Relaxed structures: Zr2TaTe6

In Zr2TaTe6, every Zr atom was replaced by Sn, Hf or Pt. Each began in the structure of Zr2TaTe6, and the atoms and the lattice relaxed within its symmetry.

Zr2TaTe6 (C2/m), relaxed in r2SCAN+rVV10 (VASP):
{"group": "C2/m", "cell": {"a": 15.207, "b": 3.879, "c": 9.572, "beta": 108.95}, "sites": [["Ta", "2a", 0, 0, 0], ["Te", "4i", 0.0201, 0, 0.3033], ["Te", "4i", 0.1381, 0.5, 0.0182], ["Te", "4i", 0.1888, 0.5, 0.6448], ["Zr", "4i", 0.1657, 0.5, 0.3317]]}

Sn2TaTe6 (C2/m), relaxed in rev-vdW-DF2 (VASP):
{"group": "C2/m", "cell": {"a": 14.668, "b": 3.931, "c": 9.684, "beta": 98.19}, "sites": [["Sn", "4i", 0.1686, 0.5, 0.3407], ["Ta", "2a", 0, 0, 0], ["Te", "4i", 0.0077, 0, 0.2898], ["Te", "4i", 0.1384, 0.5, 0.0159], ["Te", "4i", 0.1794, 0.5, 0.6536]]}

Hf2TaTe6 (C2/m), relaxed in r2SCAN+rVV10 (VASP):
{"group": "C2/m", "cell": {"a": 15.184, "b": 3.871, "c": 9.566, "beta": 109.17}, "sites": [["Hf", "4i", 0.1651, 0.5, 0.3306], ["Ta", "2a", 0, 0, 0], ["Te", "4i", 0.0217, 0, 0.3041], ["Te", "4i", 0.1389, 0.5, 0.0204], ["Te", "4i", 0.1908, 0.5, 0.6427]]}

Hf2TaTe6 (C2/m), relaxed in rev-vdW-DF2 (VASP):
{"group": "C2/m", "cell": {"a": 15.036, "b": 3.831, "c": 9.465, "beta": 109.16}, "sites": [["Hf", "4i", 0.1647, 0.5, 0.3303], ["Ta", "2a", 0, 0, 0], ["Te", "4i", 0.0192, 0, 0.3071], ["Te", "4i", 0.1415, 0.5, 0.018], ["Te", "4i", 0.1885, 0.5, 0.6453]]}

Pt2TaTe6 (C2/m), unstable to distortion according to a learned potential, relaxed in r2SCAN+rVV10 (VASP):
{"group": "C2/m", "cell": {"a": 14.164, "b": 3.948, "c": 9.113, "beta": 102.5}, "sites": [["Pt", "4i", 0.1714, 0.5, 0.3311], ["Ta", "2a", 0, 0, 0], ["Te", "4i", 0.0353, 0, 0.3102], ["Te", "4i", 0.1434, 0.5, 0.0205], ["Te", "4i", 0.1984, 0.5, 0.6317]]}

Pt2TaTe6 (C2/m), unstable to distortion according to a learned potential, relaxed in rev-vdW-DF2 (VASP):
{"group": "C2/m", "cell": {"a": 13.83, "b": 3.951, "c": 8.972, "beta": 99.51}, "sites": [["Pt", "4i", 0.171, 0.5, 0.3298], ["Ta", "2a", 0, 0, 0], ["Te", "4i", 0.0307, 0, 0.3118], ["Te", "4i", 0.1456, 0.5, 0.014], ["Te", "4i", 0.1951, 0.5, 0.6374]]}

Pt2TaTe6 (C2/m), held on the lattice of Zr2TaTe6, relaxed in r2SCAN+rVV10 (VASP):
{"group": "C2/m", "cell": {"a": 15.207, "b": 3.879, "c": 9.571, "beta": 108.95}, "sites": [["Pt", "4i", 0.1682, 0.5, 0.3319], ["Ta", "2a", 0, 0, 0], ["Te", "4i", 0.0378, 0, 0.3047], ["Te", "4i", 0.139, 0.5, 0.0315], ["Te", "4i", 0.2051, 0.5, 0.6235]]}

Pt2TaTe6 (C2/m), held on the lattice of Zr2TaTe6, relaxed in rev-vdW-DF2 (VASP):
{"group": "C2/m", "cell": {"a": 15.033, "b": 3.832, "c": 9.456, "beta": 108.98}, "sites": [["Pt", "4i", 0.166, 0.5, 0.3273], ["Ta", "2a", 0, 0, 0], ["Te", "4i", 0.0326, 0, 0.3073], ["Te", "4i", 0.1415, 0.5, 0.0257], ["Te", "4i", 0.2016, 0.5, 0.6248]]}
